TaFePd4 (Cmmm)

This crystal was built from NbFePd4 (Cmmm) by replacing Nb by Ta.

We optimised the atoms and lattice with plane-wave PBEsol in our DFT code, keeping the symmetry. We then ran the hybrid HSE06 (our DFT code) and v2-sregTM (VASP) on the result. For comparison we relaxed it with the machine-learned potential MACE-MPA-0.

Computing times, on virtual CPUs of a shared AMD EPYC server
Method | k-points | One run
PBEsol (our DFT code) | 8×8×3 | 1.8 min on 1 CPU
v2-sregTM (VASP) | 8×8×3 | not given
r2SCAN (VASP) | 8×8×3 | not given
HSE06 (our DFT code) | 8×8×3 | 2.6 min on 16 CPUs
MACE-MPA-0 | n/a | under 1 s on 1 CPU
PBEsol+DMFT (w2dynamics) | 10×10×10 | not given
One run is the wall time to compute the 12-atom cell from scratch, at fixed geometry with those k-points, plus any analysis of its bands, orbitals and charges, which differs between methods. DMFT's k-points and times are for primitive cells, which can have fewer atoms, and one run covers its bands and all the iterations of its loop.

HSE06 tends to make a metal's bands too wide and its moments too large, so a GGA is often nearer to measurement. v2-sregTM is a simplified and regularised form of Tao and Mo's meta-GGA. The density of states is a broadened average over interpolated bands, and can be 20% or more from the value at the Fermi level itself. Bulk TaFePd4 was computed with one antiparallel order, which can lower its symmetry. At its relaxed geometry under PBEsol, the parallel order ends about 15 meV per magnetic atom higher, and no other order was tried.

Orthorhombic, Cmmm (No. 65), with a = 3.861 Å, b = 11.543 Å, c = 3.870 Å
Fe 2c (0, 1/2, 1/2)
Ta 2a (0, 0, 0)
Pd 4i (0, 0.3415, 0), 4j (0, 0.1616, 1/2)

At 0 K, MACE-MPA-0 finds no imaginary vibration in a supercell of 48 atoms.

Property | Method and value
Formation energy (eV/atom) | PBEsol gives −0.312, MACE-MPA-0 gives −0.308
Volume per atom (Å³) | PBEsol gives 14.37, MACE-MPA-0 gives 15.08
Bulk modulus (GPa) | MACE-MPA-0 gives 167
Density of states within 0.4 eV of E_F (states/eV per atom) | PBEsol gives 0.69, HSE06 gives 0.42, v2-sregTM gives 0.61

It has no band gap in PBEsol, and the states at the Fermi level are mainly Fe d and Pd d. It has none in HSE06 either. Dynamical mean-field theory (PBEsol+DMFT in w2dynamics; U = 6.6 eV and J = 0.82 eV on Fe d; U = 5.1 eV and J = 0.7 eV on Pd d) describes the paramagnet at 600 K. Such results depend on U and J. The paramagnet is a bad metal, in which d electrons of Fe scatter too strongly to form quasiparticles, so it has no mass enhancement. It has unscreened d moments of up to 1.9 μB.